Relaxed structures: YVN2Br2

Hydrostatic pressure was applied to YVN2Br2. The atoms and the lattice relaxed at each pressure.

YVN2Br2 (R3m), at 0.5 GPa, relaxed in PBE+D3(BJ) (VASP):
{"group": "R3m", "cell": {"a": 3.612, "c": 28.221}, "sites": [["Br", "3a", 0, 0, 0.3827], ["Br", "3a", 0, 0, 0.6061], ["N", "3a", 0, 0, 0.1461], ["N", "3a", 0, 0, 0.8696], ["V", "3a", 0, 0, 0.2087], ["Y", "3a", 0, 0, 0.7868]]}

YVN2Br2 (R3m), at 1 GPa, relaxed in PBE+D3(BJ) (VASP):
{"group": "R3m", "cell": {"a": 3.605, "c": 28.033}, "sites": [["Br", "3a", 0, 0, 0.3932], ["Br", "3a", 0, 0, 0.6181], ["N", "3a", 0, 0, 0.1301], ["N", "3a", 0, 0, 0.854], ["V", "3a", 0, 0, 0.791], ["Y", "3a", 0, 0, 0.2135]]}

YVN2Br2 (R3m), at 1.5 GPa, relaxed in PBE+D3(BJ) (VASP):
{"group": "R3m", "cell": {"a": 3.599, "c": 27.873}, "sites": [["Br", "3a", 0, 0, 0.3927], ["Br", "3a", 0, 0, 0.6187], ["N", "3a", 0, 0, 0.1299], ["N", "3a", 0, 0, 0.8541], ["V", "3a", 0, 0, 0.7908], ["Y", "3a", 0, 0, 0.2138]]}
